Relaxed structures: Sb2STe2

Biaxial strain was applied to a sheet of Sb2STe2 in its plane. Positive strain is tensile. Only the atoms relaxed in the strained cells.

A sheet of Sb2STe2, relaxed in r2SCAN (VASP):
10
Lattice="-7.8248 0.0417 0 1.0711 -3.9935 0 0 0 19.7244" pbc="T T F"
Te 0.004 -2.139 6.201
Te -3.805 -3.161 6.468
Sb -6.204 -3.804 7.83
Sb -3.142 -0.843 8.254
S -5.065 -1.358 9.684
S -1.689 -2.593 10.04
Sb -3.611 -3.109 11.471
Sb -0.55 -0.147 11.894
Te -2.949 -0.791 13.256
Te -6.758 -1.812 13.524

A sheet of Sb2STe2, -2.4% biaxial strain in its plane, relaxed in r2SCAN (VASP):
10
Lattice="-7.6326 0.0418 0 1.0454 -3.8976 0 0 0 19.7244" pbc="T T F"
Te -0.019 -2.094 6.003
Te -3.678 -3.075 6.422
Sb -6.116 -3.729 7.711
Sb -3.033 -0.813 8.251
S -4.982 -1.336 9.639
S -1.605 -2.52 10.085
Sb -3.555 -3.042 11.473
Sb -0.472 -0.126 12.013
Te -2.91 -0.78 13.303
Te -6.568 -1.762 13.722

A sheet of Sb2STe2, -2.4% biaxial strain in its plane, relaxed in PBE (VASP):
10
Lattice="-7.6029 0.0605 0 1.0508 -3.9177 0 0 0 19.7244" pbc="T T F"
Te -0.002 -2.1 6.043
Te -3.578 -3.059 6.395
Sb -6.011 -3.712 7.759
Sb -2.961 -0.794 8.245
S -4.978 -1.335 9.598
S -1.574 -2.522 10.127
Sb -3.591 -3.063 11.48
Sb -0.542 -0.145 11.965
Te -2.974 -0.798 13.33
Te -6.55 -1.757 13.681

A sheet of Sb2STe2, -1.2% biaxial strain in its plane, relaxed in r2SCAN (VASP):
10
Lattice="-7.7265 0.0423 0 1.0582 -3.9455 0 0 0 19.7244" pbc="T T F"
Te -0.009 -2.117 6.103
Te -3.741 -3.118 6.445
Sb -6.159 -3.767 7.773
Sb -3.087 -0.828 8.252
S -5.023 -1.347 9.662
S -1.645 -2.556 10.063
Sb -3.581 -3.075 11.473
Sb -0.51 -0.137 11.952
Te -2.927 -0.785 13.279
Te -6.659 -1.786 13.621

A sheet of Sb2STe2, -1.2% biaxial strain in its plane, relaxed in PBE (VASP):
10
Lattice="-7.6963 0.0613 0 1.0637 -3.9658 0 0 0 19.7244" pbc="T T F"
Te 0.006 -2.124 6.139
Te -3.641 -3.102 6.417
Sb -6.055 -3.749 7.813
Sb -3.014 -0.809 8.246
S -5.018 -1.346 9.622
S -1.614 -2.559 10.102
Sb -3.618 -3.096 11.478
Sb -0.578 -0.155 11.911
Te -2.992 -0.802 13.307
Te -6.639 -1.781 13.585

A sheet of Sb2STe2, +1.2% biaxial strain in its plane, relaxed in r2SCAN (VASP):
10
Lattice="-7.9142 0.0433 0 1.0839 -4.0413 0 0 0 19.7244" pbc="T T F"
Te 0.03 -2.158 6.282
Te -3.852 -3.199 6.488
Sb -6.236 -3.839 7.876
Sb -3.188 -0.855 8.256
S -5.1 -1.368 9.701
S -1.73 -2.63 10.024
Sb -3.642 -3.143 11.468
Sb -0.594 -0.159 11.848
Te -2.978 -0.799 13.236
Te -6.861 -1.84 13.443

A sheet of Sb2STe2, +1.2% biaxial strain in its plane, relaxed in PBE (VASP):
10
Lattice="-7.8833 0.0628 0 1.0895 -4.0622 0 0 0 19.7244" pbc="T T F"
Te 0.05 -2.164 6.302
Te -3.747 -3.182 6.457
Sb -6.133 -3.822 7.898
Sb -3.115 -0.835 8.253
S -5.094 -1.366 9.662
S -1.7 -2.633 10.063
Sb -3.679 -3.164 11.471
Sb -0.661 -0.177 11.826
Te -3.047 -0.817 13.268
Te -6.844 -1.836 13.423

A sheet of Sb2STe2, +2.4% biaxial strain in its plane, relaxed in r2SCAN (VASP):
10
Lattice="-8.008 0.0439 0 1.0968 -4.0892 0 0 0 19.7244" pbc="T T F"
Te 0.061 -2.175 6.356
Te -3.9 -3.238 6.507
Sb -6.273 -3.874 7.917
Sb -3.237 -0.868 8.259
S -5.138 -1.378 9.715
S -1.773 -2.667 10.009
Sb -3.674 -3.177 11.466
Sb -0.638 -0.171 11.808
Te -3.011 -0.808 13.218
Te -6.972 -1.87 13.368

A sheet of Sb2STe2, +2.4% biaxial strain in its plane, relaxed in PBE (VASP):
10
Lattice="-7.9768 0.0635 0 1.1024 -4.1103 0 0 0 19.7244" pbc="T T F"
Te 0.076 -2.183 6.382
Te -3.802 -3.223 6.476
Sb -6.174 -3.859 7.942
Sb -3.169 -0.85 8.255
S -5.132 -1.376 9.682
S -1.742 -2.67 10.042
Sb -3.706 -3.197 11.469
Sb -0.701 -0.188 11.782
Te -3.072 -0.824 13.248
Te -6.95 -1.864 13.342
